LaSrPdAg (Amm2)

LaSrPdAg was built from BaSrPdAg (Amm2) by replacing Ba by La.

Method
r2SCAN: meta-GGA DFT (our DFT code), gave the structure
PBEsol: plane-wave DFT (our DFT code), relaxed for itself

Computing times, on virtual CPUs of a shared AMD EPYC server
Method | k-points | One run
r2SCAN (our DFT code) | 8×10×10 | 76 s on 1 CPU
PBEsol (our DFT code) | 8×10×10 | 62 s on 1 CPU
LAK (VASP) | 8×10×10 | not given
HSE06 (our DFT code) | 7×8×8 | 58 s on 6 CPUs
HSE03 (our DFT code) | 7×8×8 | 58 s on 6 CPUs
One run is the wall time to compute the 4-atom cell from scratch, at fixed geometry with those k-points, plus any analysis of its bands, orbitals and charges, which differs between methods.

The plasma energy is the unscreened one, from the bands' slopes on the Fermi surface, which was sampled on a fine grid of its own, and not on the k-mesh. It is not the plasmon's energy, which is shifted by transitions between bands. Among metals that have been measured, Drude fits to optical data mostly come within 10% of such values for simple and noble metals. They are up to about 40% lower for transition metals and their compounds, and lower still for strongly correlated ones. The mean over directions is a root mean square. The resistivity is only the part that phonons cause in a perfect, ordered crystal, by the Boltzmann equation with harmonic phonons and no thermal expansion. In tests, half of 74 compounds measured 1.1 to 2 times r2SCAN's value, or 1.2 to 2.1 times PBEsol's, in part from their defects. A quarter measured more, carbides often several times as much, and a few about a third less than was computed. The mean over directions is the inverse of the mean conductivity, and is near a polycrystal's value.

Structure
The crystal is orthorhombic, Amm2 (No. 38), with a = 4.950 Å, b = 4.094 Å, c = 11.160 Å. Its sites are Sr 2b (1/2, 0, 0.2833); Pd 2a (0, 0, 0.7081); Ag 2b (1/2, 0, 0.5673); La 2a (0, 0, 0.0129).

Properties
Property | Method and value
Formation energy (eV/atom) | r2SCAN gives −0.471, PBEsol gives −0.420
Volume per atom (Å³) | r2SCAN gives 28.27, PBEsol gives 26.97
Resistivity from phonons at 300 K (mean over directions), in μΩ cm | PBEsol gives 29.9
Drude plasma energy (mean over directions), in eV | r2SCAN gives 3.87, PBEsol gives 3.90

It has no band gap in r2SCAN. It has none in HSE06 or HSE03 either.

Stability
At 0 K, PBEsol finds no imaginary vibration in a supercell of 108 atoms.